Relaxed structures: MoReS2Te2

The amount of As in MoReS2Te2 was varied, by putting it in place of one S atom (next to 2 Mo and 1 Re) in cells of 24 and 12 atoms. In each cell the atoms and the lattice relaxed.

As substituting for S (next to 2 Mo and 1 Re) in MoReS2Te2 (Imm2), 12.5% As, relaxed in PBE (VASP):
24
Lattice="0 7.0688 0.0158 7.3845 0 0 0 -0.0228 -10.3211" pbc="T T T"
Mo 1.451 -0.002 -9.348
Mo 5.934 -0.002 -9.348
S 0 1.824 -9.004
Te 3.692 1.796 -8.954
As 0 5.071 -8.901
Te 3.692 5.306 -8.931
Te 1.933 -0.014 -6.515
Te 5.452 -0.014 -6.515
S 1.818 3.524 -6.48
S 5.567 3.524 -6.48
Re 3.692 2.148 -6.162
Re 3.692 4.907 -6.155
Mo 2.287 3.525 -4.175
Mo 5.098 3.525 -4.175
S 3.692 1.662 -3.849
Te 0 1.8 -3.771
Te 0 5.264 -3.798
S 3.692 5.385 -3.842
Te 1.767 3.534 -1.311
Te 5.617 3.534 -1.311
S 1.877 7.061 -1.322
S 5.508 7.061 -1.322
Re 0 1.381 -0.998
Re 0 5.684 -1.011

As substituting for S (next to 2 Mo and 1 Re) in MoReS2Te2 (Imm2), 25% As, relaxed in PBE (VASP):
12
Lattice="0 7.0537 0.0389 -3.6946 3.5548 5.1963 3.6946 3.5548 5.1963" pbc="T T T"
S 0 1.848 1.321
As 0 5.084 1.436
S -1.816 3.545 3.861
S 1.816 3.545 3.861
Te -1.938 7.075 3.86
Te 1.938 7.075 3.86
Mo -2.242 10.635 6.208
Mo 2.242 10.635 6.208
Te 0 5.378 6.553
Te 0 8.891 6.63
Re 0 8.486 9.395
Re 0 12.784 9.396
